Bi2CTe (Cm)

The starting structure is that of BiSb (R3m), with Sb replaced by equal parts of C and Te in one ordered arrangement.

How was it computed?
Structure relaxed by PBE in the program VASP. Relaxed separately: the machine-learned potential SevenNet-l3i5.

Computing times, on virtual CPUs of a shared server
Method | k-points | One run
PBE (VASP) | 10×10×5 | not given
r2SCAN (GPAW) | 10×10×5 | 3.3 min on 8 CPUs
SevenNet-l3i5 | n/a | under 1 s on 1 CPU
One run is the wall time to compute the 4-atom cell from scratch, at fixed geometry with those k-points, plus any analysis of its bands, orbitals and charges, which differs between methods.

A machine-learned potential finds that this structure, once disturbed, distorts and gains at least 8 meV per atom. The density of states is a broadened average over interpolated bands, and can be 20% or more from the value at the Fermi level itself. The formation energy's elemental references include diamond-cubic C. The Fermi velocity is from interpolated bands, which at times puts it 10 to 20% too low.

Where are the atoms?
Monoclinic, Cm (No. 8), with a = 7.306 Å, b = 3.951 Å, c = 7.517 Å, β = 108.5°
C 2a (0.165, 0, 0.375)
Te 2a (0.641, 0, 0.877)
Bi 2a (0.374, 0, 0.187), 2a (0.820, 0, 0.561)

What is known of its stability?
At 0 K, SevenNet-l3i5 finds no imaginary vibration in a supercell of 16 atoms. In PBE it is unstable against its elements.

What does the calculation predict?
Formation energy (eV/atom): PBE gives 0.758, SevenNet-l3i5 gives 0.765
Volume per atom (Å³): PBE gives 25.72, SevenNet-l3i5 gives 24.96
Bulk modulus (GPa): SevenNet-l3i5 gives 49
Density of states at E_F (states/eV per atom): PBE gives 0.16
Mean Fermi velocity (10⁵ m/s): PBE gives 4.4

It has no band gap in PBE, and the states at the Fermi level are mainly Bi p, C p and Te p.